Crystal record: CdHgTiSe4 (I-4)

This crystal was modelled from CdZnSnSe4 (I-4) by replacing Sn by Ti, then replacing Zn by Cu, then replacing Cu by Hg.

r2SCAN: meta-GGA DFT (VASP), gave the structure
PBEsol: plane-wave DFT (VASP), relaxed for itself
PET-MAD-S 1.6: machine-learned potential, relaxed for itself

Computing times, on virtual CPUs of a shared Intel Xeon server
Method | k-points | One run
r2SCAN (VASP) | 10×10×10 | not given
PBEsol (VASP) | 10×10×10 | not given
SCAN (GPAW) | 10×10×10 | 13 min on 8 CPUs
TM (VASP) | 10×10×10 | not given
PET-MAD-S 1.6 | n/a | under 1 s on 1 CPU
PBEsol+DMFT (w2dynamics) | 6×6×6 | not given
One run is the wall time to compute the 7-atom cell from scratch, at fixed geometry with those k-points, plus any analysis of its bands, orbitals and charges, which differs between methods. DMFT's k-points and times are for primitive cells, which can have fewer atoms, and one run covers its bands and all the iterations of its loop.

Spin-orbit coupling is left out of the properties listed below, though the crystal holds Hg. Optical values are for the mean permittivity over polarisations, from direct transitions, broadened by 0.1 eV or more, and lack excitons, local fields and phonons. They have a k-mesh of their own (16×16×16), which can leave them a few per cent off. The onset of absorption is not the band gap. In tests on known crystals, it was typically 23% too low in PBEsol and 8% too low in r2SCAN.

data_CdHgTiSe4
_symmetry_space_group_name_H-M 'I-4'
_symmetry_Int_Tables_number 82
_cell_length_a 5.832
_cell_length_b 5.832
_cell_length_c 11.545
_cell_angle_alpha 90
_cell_angle_beta 90
_cell_angle_gamma 90
loop_
_atom_site_label
_atom_site_fract_x
_atom_site_fract_y
_atom_site_fract_z
Hg1 0.5 0 0.25
Se1 0.2055 0.2555 0.3733
Cd1 0 0 0
Ti1 0 0 0.5

Ti has 4 Se at 2.41 Å; Cd has 4 Se at 2.67 Å; Hg has 4 Se at 2.68 Å.

Band gap (eV): r2SCAN gives 1.05, PBEsol gives 0.72
Formation energy (eV/atom): r2SCAN gives −0.726, PBEsol gives −0.554, PET-MAD-S 1.6 gives −0.746
Volume per atom (Å³): r2SCAN gives 28.04, PBEsol gives 26.57, PET-MAD-S 1.6 gives 28.03
Onset of strong absorption (10 per μm), in eV: r2SCAN gives 1.90, PBEsol gives 1.61
Reflectance at 589 nm (%): r2SCAN gives 36.2, PBEsol gives 41.6
Refractive index at 589 nm: r2SCAN gives 3.78, PBEsol gives 4.11

In r2SCAN the gap is indirect; the valence edge is mainly Se p; the conduction edge is mainly Ti d and Hg s. Dynamical mean-field theory (PBEsol+DMFT in w2dynamics; U = 3.7 eV and J = 0.57 eV on Ti d; a static U of 3 eV on Se p) describes the paramagnet at 600 K. Such results depend on U and J, and a gap is typically 0.6 eV off. The paramagnet is an insulator, whose states are 4% Ti d just below the gap and 73% just above. It has a gap of about 1.0 eV and no large unscreened d moment.

At 0 K, PET-MAD-S 1.6 finds no imaginary vibration in a supercell of 56 atoms.